Relaxed structures: Bi2O3

Hydrostatic pressure was applied to Bi2O3. The atoms and the lattice relaxed at each pressure.

Bi2O3 (P-3m1), unstable to distortion according to a learned potential, relaxed in PBE (VASP):
{"group": "P-3m1", "cell": {"a": 3.887, "c": 6.04}, "sites": [["Bi", "2d", "1/3", "2/3", 0.2445], ["O", "1a", 0, 0, 0], ["O", "2d", "1/3", "2/3", 0.6314]]}

Bi2O3 (P-3m1), at 1.5 GPa, relaxed in PBE (VASP):
{"group": "P-3m1", "cell": {"a": 3.875, "c": 5.998}, "sites": [["Bi", "2d", "1/3", "2/3", 0.2435], ["O", "1a", 0, 0, 0], ["O", "2d", "1/3", "2/3", 0.6318]]}

Bi2O3 (P-3m1), at 3 GPa, relaxed in PBE (VASP):
{"group": "P-3m1", "cell": {"a": 3.864, "c": 5.958}, "sites": [["Bi", "2d", "1/3", "2/3", 0.2425], ["O", "1a", 0, 0, 0], ["O", "2d", "1/3", "2/3", 0.6322]]}

Bi2O3 (P-3m1), at 4.5 GPa, relaxed in PBE (VASP):
{"group": "P-3m1", "cell": {"a": 3.854, "c": 5.918}, "sites": [["Bi", "2d", "1/3", "2/3", 0.2416], ["O", "1a", 0, 0, 0], ["O", "2d", "1/3", "2/3", 0.6326]]}
